Relaxed structures: MnFe2Co2Ni7

Biaxial strain was applied to MnFe2Co2Ni7 in the (001) plane. Positive strain is tensile. Indices refer to the conventional cell of the ordered crystal (Amm2). The atoms and the rest of the lattice relaxed, so that the only stress is the imposed one.

MnFe2Co2Ni7 (Amm2), -1.2% biaxial strain in the (001) plane, spin-polarized, relaxed in PBEsol (VASP):
{"group": "Amm2", "cell": {"a": 3.497, "b": 4.844, "c": 14.828}, "sites": [["Co", "2a", 0, 0, 0.5023], ["Co", "2a", 0, 0, 0.833], ["Fe", "2a", 0, 0, 0.6668], ["Fe", "2a", 0, 0, 0.998], ["Mn", "2a", 0, 0, 0.3341], ["Ni", "2a", 0, 0, 0.1656], ["Ni", "4e", 0.5, 0.2485, 0.9176], ["Ni", "4e", 0.5, 0.2491, 0.7491], ["Ni", "4e", 0.5, 0.2493, 0.0833]]}

MnFe2Co2Ni7 (Amm2), -2.4% biaxial strain in the (001) plane, spin-polarized, relaxed in PBEsol (VASP):
{"group": "Amm2", "cell": {"a": 3.454, "b": 4.785, "c": 14.952}, "sites": [["Co", "2a", 0, 0, 0.5023], ["Co", "2a", 0, 0, 0.833], ["Fe", "2a", 0, 0, 0.6668], ["Fe", "2a", 0, 0, 0.998], ["Mn", "2a", 0, 0, 0.3341], ["Ni", "2a", 0, 0, 0.1657], ["Ni", "4e", 0.5, 0.2487, 0.9176], ["Ni", "4e", 0.5, 0.2492, 0.0833], ["Ni", "4e", 0.5, 0.2493, 0.7491]]}

MnFe2Co2Ni7 (Amm2), -3.6% biaxial strain in the (001) plane, spin-polarized, relaxed in PBEsol (VASP):
{"group": "Amm2", "cell": {"a": 3.412, "b": 4.726, "c": 15.102}, "sites": [["Co", "2a", 0, 0, 0.5023], ["Co", "2a", 0, 0, 0.8329], ["Fe", "2a", 0, 0, 0.6667], ["Fe", "2a", 0, 0, 0.998], ["Mn", "2a", 0, 0, 0.3341], ["Ni", "2a", 0, 0, 0.1658], ["Ni", "4e", 0.5, 0.2489, 0.9177], ["Ni", "4e", 0.5, 0.249, 0.0832], ["Ni", "4e", 0.5, 0.2495, 0.7492]]}

MnFe2Co2Ni7 (Amm2), -3.6% biaxial strain in the (001) plane, other dimensions held, spin-polarized, relaxed in PBEsol (VASP):
{"group": "Amm2", "cell": {"a": 3.412, "b": 4.726, "c": 14.721}, "sites": [["Co", "2a", 0, 0, 0.502], ["Co", "2a", 0, 0, 0.833], ["Fe", "2a", 0, 0, 0.6668], ["Fe", "2a", 0, 0, 0.9981], ["Mn", "2a", 0, 0, 0.3342], ["Ni", "2a", 0, 0, 0.1658], ["Ni", "4e", 0.5, 0.2489, 0.9175], ["Ni", "4e", 0.5, 0.2492, 0.0833], ["Ni", "4e", 0.5, 0.2495, 0.7493]]}
